Ca2CuFe2O5 (Cmmm)

The starting structure is that of Sr2Cu3O5 (Cmmm), with the Cu on one of its sites replaced by Fe, and Sr replaced by Ca.

Method
VASP relaxed the atoms and the lattice in PBE+U, with PBE PAW potentials (O, Ca_pv, Fe_pv, Cu), a 520 eV cutoff, Gaussian smearing of 0.05 eV, U = 5.3 eV on Fe d and 6×4×6 k-points along the computed cell's own vectors. r2SCAN was run once at that geometry, with no U, from the same starting spins. The spins are collinear and spin–orbit coupling is left out, so no moment has an orbital part. An atom's moment is the part within a sphere round it, so the atoms' moments needn't add up to the cell's. In a test, such moments on V to Ni lay typically 0.2 to 0.4 μB from measured ordered moments. In a test, a search of spin orders like the one below ended with antiparallel spins for three in four known antiferromagnets, and with parallel ones for seven in eight ferromagnets.

Computing times, on virtual CPUs of a shared server
Method | k-points | Work | Runs | Total CPU time
PBE+U (VASP) | 6×4×6 | 1 cell of 20 atoms, relaxed | 9 | 7 h
r2SCAN (VASP) | 6×4×6 | 1 cell of 20 atoms, fixed geometry | 1 | 80 min
A total includes any relaxation, mostly from another method's geometry, and further runs for band edges, spin states, other properties or references, whose cells and meshes can differ.

A machine-learned potential finds that the relaxed structure, once disturbed, distorts and gains about 8 meV per atom or more. In a metal, r2SCAN tends to overstate moments. The PBE+U formation energy is against the pure elements, each relaxed by the same method but with no U on Fe. It includes the fitted corrections of Wang et al. (2021) that the Materials Project uses: −0.687 eV for each O and −2.256 eV for each Fe. In a test on known compounds, such values lay typically 0.05 eV per atom from measured enthalpies, and over 0.18 in one case of ten. It doesn't show whether the crystal is stable against other compounds.

Structure
The crystal is orthorhombic (Cmmm). Its 20-atom cell in extended XYZ format, in Å:
20
Lattice="3.9956 0 0 0 0 6.487 1.9978 -9.8032 0" pbc="T T T"
O 3.996 -5.934 0
O 1.998 -3.869 0
O 3.996 -1.922 0
O 1.998 -7.882 0
O 1.998 0 0
O 3.996 -5.934 3.243
O 1.998 -3.869 3.243
O 3.996 -1.922 3.243
O 1.998 -7.882 3.243
O 1.998 0 3.243
Ca 3.996 -7.945 4.865
Ca 1.998 -1.858 4.865
Ca 3.996 -7.945 1.622
Ca 1.998 -1.858 1.622
Fe 1.998 -5.914 0
Fe 3.996 -3.89 0
Fe 1.998 -5.914 3.243
Fe 3.996 -3.89 3.243
Cu 0 0 0
Cu 0 0 3.243

Spin moments in μB, in the same order of atoms:
PBE+U: 0.03 −0.03 −0.02 0.02 0.00 −0.03 0.03 0.02 −0.02 0.00 0.00 0.00 0.00 0.00 3.69 −3.69 −3.69 3.69 0.00 0.00
r2SCAN: 0.06 −0.06 −0.06 0.06 0.00 −0.06 0.06 0.06 −0.06 0.00 0.00 0.00 0.00 0.00 3.53 −3.53 −3.53 3.53 0.00 0.00

Results
Net spin moment of the 20-atom cell: PBE+U gives 0.00 μB, r2SCAN gives 0.00 μB
Formation energy: PBE+U gives −2.068 eV/atom
Volume: PBE+U gives 12.70 Å³ per atom

In PBE+U the state given has antiparallel spins that cancel, and no gap or one of under 0.1 eV. Its spins started with sizes of 5 μB on Fe. The cell was doubled to hold this order. The crystal was first relaxed from a start with parallel spins, and two other patterns of signs were then tried at that geometry. The lower lay 34 meV per atom of Fe below the first state, so it was relaxed in its turn and is the one given. The first had parallel spins, with a net moment of 16.00 μB for this cell. An order that wasn't tried may lie lower. The relaxation kept the symmetry of the atoms and their starting spins. Any distortions of under 0.02 Å were then averaged out.